Relaxed structures: Hf3W3C5

The amount of B in Hf3W3C5 was varied, by putting it in place of one C atom (site 3 of 3) in cells of 33 and 11 atoms. In each cell the atoms and the lattice relaxed.

B substituting for C (site 3 of 3) in Hf3W3C5 (Cm), 6.67% B, relaxed in PBEsol:
33
Lattice="0.8959 -4.6986 5.1711 0.8973 4.7012 5.1732 -7.2836 0.0001 5.1696" pbc="T T T"
Hf 0.044 -0.002 3.79
Hf -0.046 -3.086 3.892
Hf -0.03 3.089 3.885
C -1.831 -3.146 5.227
C -4.551 -1.557 5.234
C 0.886 -1.557 5.23
C -4.554 1.553 5.24
C 0.89 1.55 5.228
C -1.833 3.151 5.233
W -3.56 -3.017 6.494
W -0.863 -1.674 6.503
W -3.787 0.003 6.531
W -0.858 1.677 6.5
W -3.578 3.027 6.509
C -0.011 -3.125 7.695
C -2.735 -1.57 7.696
C -5.493 0.002 7.684
C -0.046 -0.001 7.687
C -2.737 1.572 7.696
C -0.012 3.132 7.692
Hf -1.788 0.002 8.972
Hf -4.495 4.683 8.994
Hf -1.862 -3.085 9.059
Hf -4.577 -1.595 9.08
Hf -4.585 1.612 9.061
Hf -1.857 3.09 9.053
W -5.414 -3.008 11.672
W -5.639 -0.012 11.686
W -0.171 0.006 11.695
W -5.424 3.037 11.653
B -4.567 1.564 12.85
C -4.567 -1.57 12.871
C -1.867 0.004 12.865

B substituting for C (site 3 of 3) in Hf3W3C5 (Cm), 20% B, relaxed in PBEsol:
11
Lattice="2.7387 -4.7034 0.0009 2.7455 4.7074 0.0057 -1.8359 0.0013 5.2031" pbc="T T T"
C 2.737 -1.57 0.065
C 2.743 1.561 0.067
W 0.983 -1.677 1.328
W 1.018 1.716 1.336
W 3.472 -0.006 1.36
B 1.83 -3.141 2.524
C 1.799 0.003 2.533
C 1.834 3.137 2.546
Hf 0.066 -0.02 3.831
Hf 2.721 -1.593 3.933
Hf 2.699 1.617 3.928

B substituting for C (site 3 of 3) in Hf3W3C5 (Cm), 20% B, relaxed in r2SCAN:
11
Lattice="2.76 -4.7373 0.0023 2.7629 4.7389 0.0046 -1.8486 0.0007 5.2312" pbc="T T T"
C 2.756 -1.58 0.065
C 2.76 1.571 0.067
W 1.008 -1.707 1.339
W 3.479 0.001 1.37
W 1.03 1.746 1.35
B 1.845 -3.166 2.536
C 1.813 0.002 2.544
C 1.844 3.154 2.56
Hf 0.068 -0.022 3.835
Hf 2.735 -1.613 3.961
Hf 2.719 1.626 3.951
